Relaxed structures: Cs2PdSe2

In Cs2PdSe2, every Se atom was replaced by O, S or Te. Each began in the structure of Cs2PdSe2, and the atoms and the lattice relaxed within its symmetry.

Cs2PdSe2 (Immm), relaxed in WC (SIESTA):
{"group": "Immm", "cell": {"a": 3.881, "b": 7.671, "c": 10.55}, "sites": [["Cs", "4i", 0, 0, 0.3047], ["Pd", "2b", 0, 0.5, 0.5], ["Se", "4g", 0, 0.211, 0]]}

Cs2PdS2 (Immm), relaxed in PBEsol (VASP):
{"group": "Immm", "cell": {"a": 3.694, "b": 7.369, "c": 10.289}, "sites": [["Cs", "4i", 0, 0, 0.3106], ["Pd", "2b", 0, 0.5, 0.5], ["S", "4g", 0, 0.2021, 0]]}

Cs2PdTe2 (Immm), relaxed in WC (SIESTA):
{"group": "Immm", "cell": {"a": 4.102, "b": 8.147, "c": 11.154}, "sites": [["Cs", "4i", 0, 0, 0.3007], ["Pd", "2b", 0, 0.5, 0.5], ["Te", "4g", 0, 0.2125, 0]]}

Cs2PdS2 (Immm), held on the lattice of Cs2PdSe2, relaxed in r2SCAN (VASP):
{"group": "Immm", "cell": {"a": 3.862, "b": 7.902, "c": 10.739}, "sites": [["Cs", "4i", 0, 0, 0.3109], ["Pd", "2b", 0, 0.5, 0.5], ["S", "4g", 0, 0.1911, 0]]}

Cs2PdS2 (Immm), held on the lattice of Cs2PdSe2, relaxed in PBEsol (VASP):
{"group": "Immm", "cell": {"a": 3.843, "b": 7.691, "c": 10.571}, "sites": [["Cs", "4i", 0, 0, 0.3116], ["Pd", "2b", 0, 0.5, 0.5], ["S", "4g", 0, 0.1911, 0]]}
